Relaxed structures: WGeSi

In WGeSi, every Ge atom was replaced by V or Pd. Each began in the structure of WGeSi, and the atoms and the lattice relaxed within its symmetry.

WPdSi (I4mm), held on the lattice of WGeSi, relaxed in PBE (Quantum ESPRESSO):
{"group": "I4mm", "cell": {"a": 3.284, "c": 8.074}, "sites": [["Pd", "2a", 0, 0, 0.3289], ["Si", "2a", 0, 0, 0.6637], ["W", "2a", 0, 0, 0.0075]]}
